Relaxed structures: Pb3SnSe4

The outermost plane of Sn on both faces of a (110) film of Pb3SnSe4 was replaced by Zn, Ge or Cd. The film has 32 atoms in its cell. They relaxed, at the in-plane lattice that an earlier step gave it.

A (110) film of Pb3SnSe4, about 12 Å thick ({100} on the underlying cubic axes), relaxed in PBEsol:
32
Lattice="12.1586 0 0 0 6.0545 0 0 0 22.0839" pbc="T T F"
Se 0 0 6.503
Se 3.077 3.027 6.51
Se 9.082 3.027 6.51
Pb 3.037 0 6.589
Se 6.079 0 6.603
Pb 9.122 0 6.589
Pb 0 3.027 6.594
Sn 6.079 3.027 6.665
Pb 0 0 9.4
Sn 6.079 0 9.369
Pb 3.048 3.027 9.401
Se 6.079 3.027 9.429
Pb 9.111 3.027 9.401
Se 3.074 0 9.45
Se 9.085 0 9.45
Se 0 3.027 9.458
Se 0 0 12.626
Se 3.074 3.027 12.634
Se 9.085 3.027 12.634
Pb 3.048 0 12.683
Se 6.079 0 12.655
Pb 9.111 0 12.683
Pb 0 3.027 12.684
Sn 6.079 3.027 12.714
Sn 6.079 0 15.419
Pb 0 0 15.49
Pb 3.037 3.027 15.495
Se 6.079 3.027 15.481
Pb 9.122 3.027 15.495
Se 3.077 0 15.574
Se 9.082 0 15.574
Se 0 3.027 15.58

A (110) film of Pb3SnSe4, about 12 Å thick ({100} on the underlying cubic axes), relaxed in r2SCAN:
32
Lattice="12.1586 0 0 0 6.0545 0 0 0 22.0839" pbc="T T F"
Se 0 0 6.455
Pb 3.03 0 6.483
Se 6.079 0 6.546
Pb 9.129 0 6.483
Pb 0 3.027 6.505
Se 3.07 3.027 6.469
Sn 6.079 3.027 6.516
Se 9.088 3.027 6.469
Sn 6.079 0 9.284
Se 6.079 3.027 9.262
Pb 0 0 9.36
Se 3.072 0 9.357
Se 9.086 0 9.357
Se 0 3.027 9.383
Pb 3.055 3.027 9.365
Pb 9.104 3.027 9.365
Se 0 0 12.701
Pb 3.055 0 12.719
Pb 9.104 0 12.719
Pb 0 3.027 12.724
Se 3.072 3.027 12.727
Se 9.086 3.027 12.727
Se 6.079 0 12.822
Sn 6.079 3.027 12.8
Se 6.079 3.027 15.538
Pb 0 0 15.579
Se 3.07 0 15.615
Sn 6.079 0 15.567
Se 9.088 0 15.615
Se 0 3.027 15.629
Pb 3.03 3.027 15.601
Pb 9.129 3.027 15.601

A (110) film of Pb3SnSe4, about 12 Å thick ({100} on the underlying cubic axes), with Zn for the outermost Sn, relaxed in PBEsol:
32
Lattice="12.1586 0 0 0 6.0545 0 0 0 22.0791" pbc="T T F"
Se 0 0 6.495
Se 3.54 3.027 6.484
Se 8.618 3.027 6.484
Pb 3.177 0 6.566
Se 6.079 0 6.63
Pb 8.982 0 6.566
Pb 0 3.027 6.586
Zn 6.079 3.027 7.028
Pb 0 0 9.361
Se 3.069 0 9.43
Sn 6.079 0 9.359
Se 9.09 0 9.43
Se 0 3.027 9.374
Pb 3.113 3.027 9.373
Pb 9.046 3.027 9.373
Se 6.079 3.027 9.492
Se 6.079 0 12.587
Se 3.069 3.027 12.649
Se 9.09 3.027 12.649
Se 0 0 12.705
Pb 3.113 0 12.706
Pb 9.046 0 12.706
Pb 0 3.027 12.719
Sn 6.079 3.027 12.72
Zn 6.079 0 15.051
Se 6.079 3.027 15.449
Pb 0 0 15.493
Pb 3.177 3.027 15.513
Pb 8.982 3.027 15.513
Se 3.54 0 15.595
Se 8.618 0 15.595
Se 0 3.027 15.584

A (110) film of Pb3SnSe4, about 12 Å thick ({100} on the underlying cubic axes), with Zn for the outermost Sn, relaxed in r2SCAN:
32
Lattice="12.1586 0 0 0 6.0545 0 0 0 22.0791" pbc="T T F"
Se 0 0 6.429
Se 3.543 3.027 6.419
Se 8.616 3.027 6.419
Pb 3.181 0 6.452
Pb 8.977 0 6.452
Pb 0 3.027 6.46
Se 6.079 0 6.586
Zn 6.079 3.027 6.961
Se 0 3.027 9.243
Pb 0 0 9.293
Se 3.067 0 9.331
Sn 6.079 0 9.306
Se 9.092 0 9.331
Pb 3.117 3.027 9.318
Pb 9.042 3.027 9.318
Se 6.079 3.027 9.427
Se 6.079 0 12.652
Se 3.067 3.027 12.748
Se 9.092 3.027 12.748
Se 0 0 12.836
Pb 3.117 0 12.761
Pb 9.042 0 12.761
Pb 0 3.027 12.786
Sn 6.079 3.027 12.773
Zn 6.079 0 15.118
Se 6.079 3.027 15.493
Pb 0 0 15.619
Pb 3.181 3.027 15.628
Pb 8.977 3.027 15.628
Se 3.543 0 15.66
Se 8.616 0 15.66
Se 0 3.027 15.65

A (110) film of Pb3SnSe4, about 12 Å thick ({100} on the underlying cubic axes), with Ge for the outermost Sn, relaxed in PBEsol:
32
Lattice="12.1586 0 0 0 6.0545 0 0 0 22.0791" pbc="T T F"
Se 0 0 6.499
Se 3.165 3.027 6.51
Se 8.993 3.027 6.51
Pb 3.063 0 6.581
Se 6.079 0 6.629
Pb 9.095 0 6.581
Pb 0 3.027 6.585
Ge 6.079 3.027 6.813
Se 6.079 3.027 9.348
Pb 0 0 9.381
Se 3.076 0 9.444
Sn 6.079 0 9.354
Se 9.082 0 9.444
Se 0 3.027 9.435
Pb 3.045 3.027 9.384
Pb 9.114 3.027 9.384
Se 0 0 12.644
Se 3.076 3.027 12.635
Se 9.082 3.027 12.635
Pb 3.045 0 12.695
Se 6.079 0 12.731
Pb 9.114 0 12.695
Pb 0 3.027 12.698
Sn 6.079 3.027 12.725
Ge 6.079 0 15.266
Pb 0 0 15.494
Pb 3.063 3.027 15.498
Se 6.079 3.027 15.45
Pb 9.095 3.027 15.498
Se 3.165 0 15.569
Se 8.993 0 15.569
Se 0 3.027 15.58

A (110) film of Pb3SnSe4, about 12 Å thick ({100} on the underlying cubic axes), with Ge for the outermost Sn, relaxed in r2SCAN:
32
Lattice="12.1586 0 0 0 6.0545 0 0 0 22.0791" pbc="T T F"
Se 0 0 6.447
Pb 3.06 0 6.467
Pb 9.099 0 6.467
Pb 0 3.027 6.488
Se 3.149 3.027 6.461
Se 9.01 3.027 6.461
Se 6.079 0 6.568
Ge 6.079 3.027 6.694
Se 6.079 3.027 9.202
Pb 0 0 9.334
Se 3.075 0 9.343
Sn 6.079 0 9.278
Se 9.084 0 9.343
Pb 3.046 3.027 9.339
Pb 9.113 3.027 9.339
Se 0 3.027 9.351
Se 0 0 12.728
Pb 3.046 0 12.74
Pb 9.113 0 12.74
Pb 0 3.027 12.746
Se 3.075 3.027 12.736
Se 9.084 3.027 12.736
Sn 6.079 3.027 12.801
Se 6.079 0 12.877
Ge 6.079 0 15.385
Se 6.079 3.027 15.511
Pb 0 0 15.591
Se 3.149 0 15.618
Se 9.01 0 15.618
Se 0 3.027 15.632
Pb 3.06 3.027 15.612
Pb 9.099 3.027 15.612

A (110) film of Pb3SnSe4, about 12 Å thick ({100} on the underlying cubic axes), with Cd for the outermost Sn, relaxed in PBEsol:
32
Lattice="12.1586 0 0 0 6.0545 0 0 0 22.0791" pbc="T T F"
Se 0 0 6.502
Se 3.287 3.027 6.46
Se 8.872 3.027 6.46
Pb 3.115 0 6.571
Se 6.079 0 6.578
Pb 9.044 0 6.571
Pb 0 3.027 6.58
Cd 6.079 3.027 6.855
Pb 0 0 9.381
Se 3.069 0 9.437
Sn 6.079 0 9.368
Se 9.09 0 9.437
Se 0 3.027 9.406
Pb 3.09 3.027 9.385
Pb 9.069 3.027 9.385
Se 6.079 3.027 9.534
Se 6.079 0 12.545
Se 3.069 3.027 12.642
Se 9.09 3.027 12.642
Se 0 0 12.673
Pb 3.09 0 12.694
Pb 9.069 0 12.694
Pb 0 3.027 12.698
Sn 6.079 3.027 12.711
Cd 6.079 0 15.224
Pb 0 0 15.499
Pb 3.115 3.027 15.508
Se 6.079 3.027 15.501
Pb 9.044 3.027 15.508
Se 3.287 0 15.619
Se 8.872 0 15.619
Se 0 3.027 15.577

A (110) film of Pb3SnSe4, about 12 Å thick ({100} on the underlying cubic axes), with Cd for the outermost Sn, relaxed in r2SCAN:
32
Lattice="12.1586 0 0 0 6.0545 0 0 0 22.0791" pbc="T T F"
Se 0 0 6.447
Se 3.289 3.027 6.403
Se 8.869 3.027 6.403
Pb 3.115 0 6.465
Se 6.079 0 6.527
Pb 9.044 0 6.465
Pb 0 3.027 6.476
Cd 6.079 3.027 6.78
Pb 0 0 9.327
Se 3.068 0 9.348
Sn 6.079 0 9.316
Se 9.09 0 9.348
Se 0 3.027 9.304
Pb 3.094 3.027 9.341
Pb 9.065 3.027 9.341
Se 6.079 3.027 9.476
Se 6.079 0 12.603
Pb 3.094 0 12.738
Pb 9.065 0 12.738
Se 3.068 3.027 12.731
Se 9.09 3.027 12.731
Se 0 0 12.775
Pb 0 3.027 12.752
Sn 6.079 3.027 12.763
Cd 6.079 0 15.3
Pb 0 0 15.603
Se 0 3.027 15.632
Pb 3.115 3.027 15.614
Se 6.079 3.027 15.552
Pb 9.044 3.027 15.614
Se 3.289 0 15.676
Se 8.869 0 15.676
